Relaxed structures from a DFT study of Ca on Sr's site in SrBi2Ta2O9 (Cmc21)

They can include metastable forms and reference structures, such as a clean host or a free molecule. Learned potentials proposed many of the starting structures, and made any amorphous part.

A periodic cell (Bi16CaO72Sr7Ta16), relaxed in r2SCAN:
112
Lattice="0 0 -11.1166 0 11.1055 -5.5583 12.5713 -2.7764 0" pbc="T T T"
O 10.443 8.435 -15.557
O 1.675 8.389 -15.408
O 6.297 8.429 -15.106
O 12.569 3.909 -14.078
O 8.632 4.554 -14.12
O 3.942 7.33 -14.111
Ta 10.478 4.179 -14.014
Ta 2.097 6.957 -14.015
Sr 0 9.724 -13.977
Bi 5.021 3.99 -13.521
Bi 7.535 6.771 -13.524
Bi 5.033 9.549 -13.524
O 10.441 2.653 -12.777
O 2.125 5.426 -12.782
O 10.464 8.226 -12.778
O 1.62 2.645 -12.564
O 10.868 5.48 -12.614
O 1.702 8.255 -12.615
O 6.298 2.689 -12.323
O 6.27 5.462 -12.322
O 6.295 8.235 -12.33
O 8.646 0.976 -11.338
O 3.921 3.748 -11.344
O -0.001 4.446 -11.318
O 8.621 6.566 -11.334
O 3.953 9.34 -11.332
O 0.002 9.952 -11.306
Ta 10.488 1.376 -11.236
Ta 2.079 4.151 -11.237
Ta 10.466 6.939 -11.231
Sr 0.001 6.954 -11.197
Ta 2.107 9.718 -11.233
Ca 12.56 -1.35 -11.102
Bi 7.545 -1.207 -10.745
Bi 5.021 1.571 -10.746
Bi 7.538 4.35 -10.747
Bi 5.036 7.131 -10.741
O 2.148 0.103 -9.999
O 10.448 2.841 -9.963
O 2.125 5.617 -9.964
O 10.448 8.425 -9.986
O 10.93 0.035 -9.858
O 1.641 2.812 -9.859
O 10.861 5.605 -9.847
O 1.714 8.381 -9.845
O 6.292 2.883 -9.553
O 6.276 0.102 -9.549
O 6.277 5.658 -9.549
O 6.3 8.432 -9.54
O 8.638 -0.984 -8.56
O 0.003 1.118 -8.573
O 3.933 1.8 -8.563
Ta 10.48 -1.371 -8.462
Ta 2.09 1.405 -8.463
O 8.628 4.552 -8.532
O -0.001 6.695 -8.548
O 3.945 7.327 -8.526
Sr 0.001 4.184 -8.424
Ta 10.474 4.18 -8.445
Ta 2.097 6.957 -8.445
Sr 0.002 9.719 -8.429
Bi 7.538 1.217 -7.966
Bi 5.028 3.996 -7.962
Bi 7.544 6.77 -7.963
Bi 5.016 9.543 -7.95
O 2.114 -0.106 -7.222
O 10.465 2.681 -7.195
O 2.104 5.452 -7.199
O 10.41 8.195 -7.237
O 10.889 -0.069 -7.062
O 1.685 2.703 -7.059
O 10.904 5.489 -7.054
O 1.665 8.257 -7.052
O 6.278 -0.096 -6.77
O 6.285 2.675 -6.772
O 6.275 5.461 -6.769
O 6.297 8.235 -6.766
O 8.629 0.995 -5.774
O 3.942 3.774 -5.776
O 8.634 6.55 -5.755
O 3.935 9.32 -5.777
O 0.006 10.084 -5.765
Ta 10.476 1.371 -5.668
Ta 2.095 4.15 -5.669
O 0 4.399 -5.744
Ta 10.477 6.944 -5.678
Ta 2.088 9.727 -5.682
Sr 0 1.375 -5.632
Sr 0.001 6.913 -5.645
Bi 7.546 -1.2 -5.174
Bi 5.024 1.573 -5.18
Bi 7.542 4.348 -5.181
Bi 5.026 7.124 -5.187
O 2.124 0.097 -4.432
O 10.455 2.862 -4.422
O 2.115 5.64 -4.423
O 10.876 0.058 -4.269
O 1.695 2.835 -4.269
O 10.899 5.613 -4.29
O 6.278 0.108 -3.99
O 6.29 2.881 -3.99
O 6.272 5.654 -3.99
O 8.643 -0.976 -2.978
O -0.001 1.111 -3
O 3.927 1.801 -2.97
Ta 10.486 -1.382 -2.874
Ta 2.084 1.395 -2.873
Sr 0.001 4.165 -2.861
Bi 7.545 1.217 -2.403
O 2.167 -0.144 -1.691
O 10.945 -0.122 -1.452
O 6.276 -0.093 -1.212

A periodic cell (Bi16CaO72Sr7Ta16, charge +2), relaxed in r2SCAN:
112
Lattice="0 0 -11.1166 0 11.1055 -5.5583 12.5713 -2.7764 0" pbc="T T T"
O 1.615 8.433 -15.452
O 10.294 8.282 -15.38
O 6.348 8.37 -15.107
O 8.661 4.556 -14.179
O 3.93 7.359 -14.156
O 0.005 6.707 -14.05
Ta 10.491 4.145 -13.978
Ta 2.092 6.975 -14.027
Sr 0.012 9.751 -13.902
Bi 5.051 9.528 -13.574
Bi 5.029 3.947 -13.532
Bi 7.538 6.733 -13.547
O 10.451 2.69 -12.722
O 2.139 5.486 -12.748
O 1.694 2.698 -12.582
O 10.846 5.516 -12.621
O 1.714 8.279 -12.627
O 10.46 8.307 -12.641
O 6.343 2.675 -12.345
O 6.255 5.457 -12.338
O 6.319 8.235 -12.335
O 8.658 0.982 -11.358
O 3.964 3.784 -11.329
O 0.019 4.413 -11.291
O 8.605 6.568 -11.301
O 3.976 9.339 -11.349
O 0.008 9.942 -11.272
Ta 10.499 1.369 -11.208
Ta 2.132 4.185 -11.232
Ta 10.445 6.937 -11.211
Sr 0.015 6.951 -11.199
Ta 2.134 9.711 -11.233
Ca 0.079 1.646 -11.112
Bi 7.554 -1.24 -10.768
Bi 5.054 1.526 -10.777
Bi 7.522 4.316 -10.763
Bi 5.021 7.103 -10.81
O 1.812 0.059 -10.047
O 10.899 -0.007 -9.867
O 10.492 2.807 -9.903
O 2.119 5.64 -9.929
O 1.691 2.843 -9.845
O 10.862 5.567 -9.846
O 10.472 8.335 -9.838
O 1.739 8.372 -9.848
O 6.29 0.076 -9.572
O 6.293 2.847 -9.56
O 6.226 5.62 -9.571
O 6.316 8.385 -9.584
O 3.915 1.637 -8.649
O 8.609 4.526 -8.557
O 12.524 -1.611 -8.522
O 8.617 -0.954 -8.537
Ta 2.065 1.391 -8.478
O 0.005 6.759 -8.458
O 3.956 7.332 -8.524
Sr 0.021 9.713 -8.543
Ta 10.459 -1.374 -8.436
Sr 0.005 4.203 -8.421
Ta 10.456 4.213 -8.443
Ta 2.123 6.969 -8.436
Bi 5.124 9.563 -8.086
Bi 7.542 1.201 -8.007
Bi 5.008 3.964 -7.982
Bi 7.469 6.752 -8.048
O 2.08 -0.099 -7.216
O 10.456 2.721 -7.157
O 2.111 5.495 -7.159
O 10.85 -0.033 -7.054
O 1.731 2.707 -7.087
O 10.808 5.524 -7.002
O 10.662 8.224 -7.045
O 1.696 8.354 -7.011
O 6.297 -0.117 -6.788
O 6.266 2.653 -6.78
O 6.23 5.432 -6.806
O 6.293 8.232 -6.806
O 11.951 7.881 -6.311
O 3.956 3.753 -5.762
O 8.617 1.007 -5.74
Sr 0.022 1.382 -5.672
Ta 10.454 1.411 -5.708
Ta 2.114 4.14 -5.663
O 0.006 4.357 -5.743
O 8.459 6.588 -5.724
Sr 0.02 6.866 -5.68
Ta 2.309 9.704 -5.673
O 4.091 9.467 -5.554
Ta 10.262 6.828 -5.536
Bi 7.533 -1.23 -5.279
Bi 5.01 1.53 -5.182
Bi 7.482 4.241 -5.224
Bi 5.09 7.055 -5.204
O 2.158 0.075 -4.408
O 10.497 2.849 -4.388
O 2.096 5.633 -4.404
O 10.858 0.054 -4.268
O 1.732 2.828 -4.269
O 10.989 5.601 -4.295
O 6.289 0.019 -3.989
O 6.301 2.817 -4
O 6.256 5.588 -4.008
O 0.041 1.141 -3.02
O 3.958 1.754 -2.983
Ta 10.549 -1.282 -2.941
Ta 2.1 1.385 -2.869
Sr 0.051 4.193 -2.874
O 8.696 -1.101 -2.822
Bi 7.586 1.179 -2.394
O 2.146 -0.119 -1.618
O 10.989 -0.076 -1.469
O 6.3 -0.109 -1.229

A periodic cell (Bi16CaO72Sr7Ta16, charge +2), relaxed in r2SCAN:
112
Lattice="0 0 -11.1166 0 11.1055 -5.5583 12.5713 -2.7764 0" pbc="T T T"
O 10.483 8.396 -15.475
O 1.714 8.396 -15.387
O 6.317 8.414 -15.106
O 12.567 3.953 -14.061
O 8.626 4.561 -14.119
O 3.955 7.304 -14.091
Ta 10.47 4.198 -13.991
Ta 2.114 6.923 -14.045
Sr 12.567 6.942 -13.986
Bi 5.04 4.03 -13.576
Bi 5.02 9.546 -13.578
Bi 7.527 6.787 -13.536
O 2.088 5.359 -12.826
O 10.47 2.729 -12.69
O 10.461 8.321 -12.657
O 10.822 5.544 -12.597
O 1.728 8.209 -12.601
O 6.298 2.731 -12.357
O 6.253 5.488 -12.319
O 6.299 8.276 -12.332
O 3.718 3.529 -11.614
O 0.036 9.934 -11.354
O 0.058 4.412 -11.35
O 3.965 9.342 -11.335
Ta 2.105 9.641 -11.3
O 8.598 1.058 -11.246
Ta 10.422 1.38 -11.213
Sr 12.519 4.193 -11.212
Ta 2.025 4.267 -11.156
O 8.64 6.671 -11.224
Ta 10.488 6.962 -11.189
Ca 12.431 -1.431 -10.979
Bi 7.518 -1.201 -10.778
Bi 5.019 1.56 -10.789
Bi 7.537 4.364 -10.751
Bi 5.02 7.16 -10.739
O 2.155 0.126 -10.015
O 2.29 5.648 -9.964
O 1.622 2.794 -9.926
O 10.513 2.821 -9.908
O 10.902 0.037 -9.849
O 10.892 5.606 -9.825
O 1.73 8.395 -9.83
O 10.729 8.413 -9.835
O 6.253 0.084 -9.553
O 6.277 2.905 -9.605
O 6.3 8.44 -9.56
O 6.269 5.661 -9.543
O 3.938 1.829 -8.586
O 0.051 6.689 -8.572
O 8.613 -0.992 -8.541
O 0.007 1.139 -8.524
Ta 2.109 1.407 -8.474
O 8.65 4.531 -8.532
O 3.955 7.361 -8.494
Ta 10.448 -1.363 -8.427
Sr 12.542 1.398 -8.386
Ta 10.49 4.189 -8.435
Ta 2.099 7 -8.386
Sr 0.003 9.738 -8.403
Bi 7.55 1.223 -8.042
Bi 5.044 4.037 -7.984
Bi 7.548 6.792 -7.984
Bi 5.026 9.539 -7.952
O 2.151 -0.114 -7.247
O 2.095 5.454 -7.195
O 10.455 8.272 -7.153
O 10.876 -0.027 -7.062
O 1.712 2.717 -7.068
O 10.538 2.734 -7.118
O 10.936 5.518 -7.057
O 1.661 8.261 -7.018
O 6.263 -0.059 -6.804
O 6.333 2.704 -6.83
O 6.292 5.484 -6.772
O 6.322 8.253 -6.764
O 8.619 1.033 -5.805
O 3.978 3.809 -5.794
O 8.649 6.566 -5.77
O 3.963 9.304 -5.758
O 0.04 10.076 -5.753
Sr 0 1.392 -5.695
Ta 10.451 1.376 -5.655
Ta 2.129 4.131 -5.675
O 0.017 4.332 -5.664
Ta 10.487 6.939 -5.669
Ta 2.12 9.733 -5.662
Sr 12.564 4.114 -5.625
Bi 7.492 -1.229 -5.269
Bi 5.123 1.574 -5.318
Bi 7.586 4.376 -5.196
Bi 5.049 7.113 -5.216
O 2.095 0.091 -4.483
O 2.112 5.642 -4.438
O 10.823 0.006 -4.253
O 10.466 2.817 -4.339
O 10.896 5.597 -4.292
O 1.821 2.805 -4.229
O 6.284 0.113 -4.045
O 6.342 2.863 -4.026
O 6.305 5.664 -3.997
Ta 2.336 1.257 -3.021
O 8.524 -1.102 -2.941
Sr 12.518 1.432 -2.914
O 4.101 1.73 -2.925
Ta 10.325 -1.341 -2.841
O 0.127 1.283 -2.71
Bi 7.464 1.281 -2.471
O 0.974 2.148 -1.776
O 2.299 -0.201 -1.746
O 10.823 -0.058 -1.472
O 6.261 -0.053 -1.222

A periodic cell (Bi16CaO72Sr7Ta16, charge +2), relaxed in r2SCAN:
112
Lattice="0 0 -11.1166 0 11.1055 -5.5583 12.5713 -2.7764 0" pbc="T T T"
O 1.655 8.387 -15.386
O 10.481 8.359 -15.418
O 6.28 8.444 -15.122
O 12.561 3.926 -14.068
O 8.607 4.521 -14.099
O 3.937 7.334 -14.118
Ta 10.449 4.154 -14
Sr 12.545 6.85 -13.957
Ta 2.09 6.955 -13.986
Bi 5.02 9.587 -13.557
Bi 5.012 4.009 -13.526
Bi 7.513 6.802 -13.545
O 2.091 5.426 -12.776
O 10.483 2.703 -12.664
O 10.72 8.33 -12.733
O 10.843 5.504 -12.628
O 1.717 8.267 -12.594
O 1.641 2.639 -12.51
O 6.336 2.713 -12.338
O 6.26 5.497 -12.327
O 6.282 8.269 -12.349
Ca 12.429 -1.442 -11.462
O 3.961 3.791 -11.409
O 8.631 6.685 -11.404
O 8.648 0.976 -11.304
O 3.955 9.38 -11.342
Ta 10.475 1.351 -11.212
Ta 2.107 4.119 -11.227
Sr 12.565 4.148 -11.201
O 0.026 4.368 -11.208
Ta 10.484 6.932 -11.24
Ta 2.11 9.718 -11.209
O 0.013 9.906 -11.231
Bi 7.455 -1.227 -10.869
Bi 5.092 1.57 -10.825
Bi 7.531 4.368 -10.767
Bi 5.028 7.134 -10.784
O 2.157 5.689 -10.022
O 1.984 0.165 -9.928
O 10.463 2.761 -9.865
O 10.808 5.571 -9.876
O 10.46 8.373 -9.913
O 10.944 -0.102 -9.84
O 1.753 8.409 -9.806
O 1.921 2.947 -9.674
O 6.283 0.103 -9.589
O 6.311 2.9 -9.573
O 6.276 5.678 -9.561
O 6.27 8.453 -9.565
O 0.665 0.691 -9.377
Ta 10.275 -1.362 -8.453
Sr 12.56 1.454 -8.456
O 8.606 4.557 -8.515
O 0.008 6.743 -8.539
Ta 2.125 6.907 -8.499
Sr 12.548 6.93 -8.461
O 3.961 7.327 -8.501
O 8.493 -1.102 -8.384
O 4.123 1.658 -8.417
Ta 10.449 4.185 -8.439
Ta 2.3 1.513 -8.326
Bi 7.479 1.287 -7.987
Bi 5.063 4.076 -7.973
Bi 7.541 6.795 -7.963
Bi 5.02 9.563 -8.041
O 2.04 -0.041 -7.174
O 2.09 5.419 -7.229
O 10.963 -0.079 -7.135
O 10.492 2.731 -7.128
O 10.86 5.529 -7.069
O 10.444 8.312 -7.109
O 1.594 2.671 -7.012
O 1.71 8.229 -7.031
O 6.237 -0.041 -6.774
O 6.31 2.736 -6.77
O 6.26 5.506 -6.779
O 6.278 8.31 -6.768
O 8.65 0.97 -5.828
O 3.913 3.761 -5.824
O 8.611 6.601 -5.774
O 12.556 7.227 -5.774
Ta 2.038 9.61 -5.752
Ta 10.484 1.359 -5.681
Sr 12.529 4.127 -5.651
O 0.004 4.393 -5.717
Ta 10.464 6.932 -5.654
Ta 2.079 4.183 -5.636
O 3.9 9.458 -5.628
Sr 12.558 -1.434 -5.545
Bi 7.503 -1.199 -5.238
Bi 5.03 1.594 -5.206
Bi 7.536 4.374 -5.178
Bi 4.986 7.15 -5.162
O 2.123 0.107 -4.393
O 2.128 5.669 -4.433
O 10.862 0.013 -4.298
O 10.443 2.78 -4.347
O 10.85 5.558 -4.3
O 1.716 2.859 -4.226
O 6.257 0.101 -3.993
O 6.317 2.865 -3.995
O 6.24 5.668 -4.01
O 8.594 -0.994 -2.969
O 12.566 -1.641 -2.921
Ta 10.429 -1.375 -2.896
Ta 2.111 1.396 -2.861
O 3.95 1.796 -2.926
Sr 12.556 1.391 -2.849
Bi 7.54 1.238 -2.468
O 2.123 -0.116 -1.63
O 10.893 -0.046 -1.504
O 6.248 -0.044 -1.238

A periodic cell (Bi36CaO162Sr17Ta36), relaxed in r2SCAN:
252
Lattice="12.5713 8.3291 0 12.5713 -8.3291 0 0 0 -16.6749" pbc="T T T"
Ca 12.565 -6.912 -16.667
Bi 7.541 -1.211 -16.305
Bi 17.602 -1.211 -16.305
Bi 5.03 1.568 -16.306
Bi 20.112 1.568 -16.307
Bi 7.543 4.343 -16.306
Bi 17.599 4.345 -16.307
O 2.139 0.11 -15.551
O 23.014 0.109 -15.552
O 10.456 -2.718 -15.517
O 14.687 -2.718 -15.518
O 10.458 2.854 -15.525
O 14.686 2.854 -15.526
O 10.931 -5.512 -15.409
O 14.213 -5.511 -15.407
O 10.872 0.047 -15.403
O 14.272 0.047 -15.403
O 10.897 5.618 -15.409
O 14.248 5.617 -15.408
O 6.299 -2.681 -15.108
O 18.844 -2.682 -15.108
O 6.27 0.093 -15.106
O 18.872 0.093 -15.107
O 6.3 2.873 -15.11
O 18.843 2.873 -15.11
O 12.573 -7.209 -14.122
O 12.572 -1.632 -14.085
O 8.623 -1.005 -14.112
O 16.52 -1.006 -14.112
O 3.937 1.796 -14.124
O 21.207 1.792 -14.126
O 12.572 3.918 -14.088
O 8.631 4.561 -14.121
O 16.513 4.561 -14.12
Ta 10.478 -6.924 -14.019
Ta 14.665 -6.923 -14.019
Sr 12.572 -4.143 -13.98
Ta 10.47 -1.377 -14.013
Ta 14.673 -1.377 -14.013
Sr 12.572 1.396 -13.991
Ta 10.477 4.184 -14.019
Ta 14.667 4.185 -14.019
Sr 12.571 6.95 -13.987
Bi 7.54 -4.335 -13.53
Bi 17.601 -4.335 -13.529
Bi 5.031 -1.56 -13.526
Bi 20.112 -1.56 -13.526
Bi 7.541 1.215 -13.526
Bi 17.602 1.215 -13.525
O 2.11 -0.084 -12.758
O 23.033 -0.083 -12.758
O 10.457 -2.858 -12.743
O 14.686 -2.859 -12.744
O 10.456 2.7 -12.748
O 14.686 2.699 -12.749
O 10.888 -5.61 -12.627
O 14.256 -5.61 -12.626
O 10.873 -0.056 -12.624
O 14.27 -0.057 -12.624
O 10.877 5.499 -12.625
O 14.266 5.498 -12.625
O 6.3 -2.866 -12.33
O 18.843 -2.866 -12.33
O 6.271 -0.089 -12.329
O 18.872 -0.089 -12.329
O 6.301 2.687 -12.332
O 18.843 2.687 -12.332
O 8.627 -4.554 -11.339
O 16.517 -4.554 -11.338
O 12.572 -3.919 -11.304
O 3.948 -1.77 -11.337
O 21.196 -1.77 -11.337
O 8.623 1.006 -11.336
O 16.52 1.006 -11.336
O 12.572 1.632 -11.309
O 12.572 7.185 -11.308
Sr 12.572 -6.951 -11.205
Ta 10.473 -4.177 -11.233
Ta 14.671 -4.177 -11.232
Sr 12.572 -1.394 -11.209
Ta 10.471 1.379 -11.236
Ta 14.672 1.38 -11.236
Sr 12.572 4.156 -11.211
Ta 10.471 6.93 -11.237
Ta 14.672 6.931 -11.237
Bi 7.54 -1.208 -10.744
Bi 17.603 -1.208 -10.744
Bi 5.032 1.568 -10.745
Bi 20.112 1.567 -10.746
Bi 7.541 4.344 -10.745
Bi 17.602 4.344 -10.745
O 10.455 -2.701 -9.963
O 14.688 -2.699 -9.964
O 2.117 0.081 -9.972
O 23.027 0.08 -9.971
O 10.457 2.854 -9.965
O 14.686 2.855 -9.966
O 10.876 -5.502 -9.844
O 14.267 -5.501 -9.844
O 10.874 0.053 -9.846
O 14.27 0.054 -9.845
O 10.873 5.605 -9.847
O 14.271 5.606 -9.847
O 6.301 -2.682 -9.55
O 18.842 -2.682 -9.55
O 6.271 0.096 -9.548
O 18.872 0.095 -9.548
O 6.301 2.871 -9.55
O 18.843 2.872 -9.55
O 8.623 -1.002 -8.553
O 16.52 -1.002 -8.552
O 3.948 1.775 -8.555
O 21.195 1.775 -8.555
O 8.624 4.55 -8.555
O 16.52 4.55 -8.554
O 12.572 -7.187 -8.528
Ta 10.471 -6.928 -8.454
Ta 14.672 -6.928 -8.454
O 12.572 -1.632 -8.528
Ta 10.471 -1.373 -8.452
Ta 14.672 -1.373 -8.452
O 12.572 3.92 -8.528
Ta 10.472 4.179 -8.453
Ta 14.672 4.18 -8.453
Sr 12.572 -4.153 -8.43
Sr 12.572 1.399 -8.432
Sr 12.572 6.949 -8.432
Bi 7.542 -4.34 -7.964
Bi 17.601 -4.34 -7.963
Bi 5.029 -1.565 -7.963
Bi 20.114 -1.565 -7.963
Bi 7.538 1.213 -7.96
Bi 17.605 1.213 -7.96
O 10.456 -2.857 -7.185
O 14.687 -2.859 -7.187
O 2.118 -0.088 -7.195
O 23.026 -0.086 -7.193
O 10.455 2.695 -7.184
O 14.688 2.694 -7.185
O 10.874 -5.611 -7.062
O 14.269 -5.612 -7.061
O 10.875 -0.055 -7.063
O 14.268 -0.055 -7.062
O 10.875 5.496 -7.065
O 14.269 5.496 -7.064
O 6.301 -2.87 -6.769
O 18.843 -2.87 -6.768
O 6.267 -0.093 -6.766
O 18.876 -0.093 -6.766
O 6.297 2.684 -6.766
O 18.846 2.684 -6.767
O 8.624 -4.551 -5.773
O 16.519 -4.551 -5.773
O 3.949 -1.777 -5.776
O 21.194 -1.777 -5.775
O 8.623 1.003 -5.77
O 16.52 1.002 -5.771
Ta 10.473 -4.178 -5.672
Ta 14.67 -4.178 -5.672
O 12.572 -3.922 -5.748
Sr 12.572 -1.398 -5.652
Ta 10.471 1.378 -5.671
Ta 14.672 1.378 -5.671
O 12.572 1.631 -5.744
Sr 12.572 4.157 -5.651
Ta 10.471 6.933 -5.673
Ta 14.673 6.933 -5.673
O 12.572 7.183 -5.748
Sr 12.572 -6.95 -5.649
Bi 7.535 -1.209 -5.181
Bi 17.607 -1.209 -5.182
Bi 5.024 1.572 -5.177
Bi 20.119 1.571 -5.178
Bi 7.543 4.343 -5.184
Bi 17.6 4.343 -5.184
O 10.455 -2.696 -4.41
O 14.688 -2.695 -4.412
O 2.122 0.09 -4.423
O 23.021 0.088 -4.421
O 10.456 2.854 -4.4
O 14.687 2.854 -4.401
O 10.878 -5.491 -4.272
O 14.266 -5.489 -4.271
O 10.874 0.047 -4.283
O 14.27 0.048 -4.282
O 10.875 5.606 -4.282
O 14.27 5.607 -4.282
O 6.295 -2.682 -3.989
O 18.849 -2.681 -3.989
O 6.266 0.098 -3.985
O 18.877 0.096 -3.985
O 6.299 2.873 -3.986
O 18.844 2.872 -3.986
O 12.572 -7.213 -2.997
O 12.572 -1.638 -2.964
O 8.623 -1.006 -2.99
O 16.52 -1.007 -2.99
O 3.93 1.801 -2.986
O 21.213 1.799 -2.987
O 12.571 3.912 -2.97
O 8.63 4.557 -2.985
O 16.514 4.555 -2.985
Ta 10.488 -6.934 -2.883
Ta 14.655 -6.934 -2.882
Sr 12.572 -4.16 -2.868
Ta 10.471 -1.382 -2.896
Ta 14.672 -1.382 -2.895
Sr 12.572 1.393 -2.873
Ta 10.478 4.182 -2.889
Ta 14.665 4.182 -2.888
Sr 12.573 6.951 -2.868
Bi 7.543 -4.333 -2.41
Bi 17.598 -4.334 -2.409
Bi 5.025 -1.562 -2.397
Bi 20.116 -1.561 -2.4
Bi 7.54 1.214 -2.406
Bi 17.601 1.213 -2.407
O 2.161 -0.126 -1.674
O 22.987 -0.121 -1.669
O 10.452 -2.89 -1.643
O 14.69 -2.893 -1.645
O 10.457 2.69 -1.627
O 14.686 2.687 -1.629
O 10.944 -5.67 -1.457
O 14.198 -5.673 -1.455
O 10.871 -0.067 -1.501
O 14.272 -0.069 -1.5
O 10.901 5.493 -1.493
O 14.243 5.489 -1.492
O 6.3 -2.866 -1.205
O 18.844 -2.866 -1.205
O 6.268 -0.089 -1.207
O 18.874 -0.089 -1.208
O 6.299 2.688 -1.214
O 18.843 2.687 -1.215
O 8.647 -4.577 -0.227
O 16.495 -4.577 -0.229
O 12.572 -3.893 -0.199
O 3.943 -1.778 -0.212
O 21.202 -1.773 -0.209
O 8.621 1.003 -0.214
O 16.523 1.002 -0.214
O 12.572 1.621 -0.189
O 12.575 7.297 -0.199
Ta 10.491 -4.189 -0.119
Ta 14.651 -4.19 -0.118
Ta 2.094 -1.38 -0.122
Sr 12.572 -1.392 -0.091
Ta 23.048 -1.382 -0.123
Ta 10.468 1.373 -0.117
Ta 14.675 1.373 -0.118
Sr 12.572 4.139 -0.092
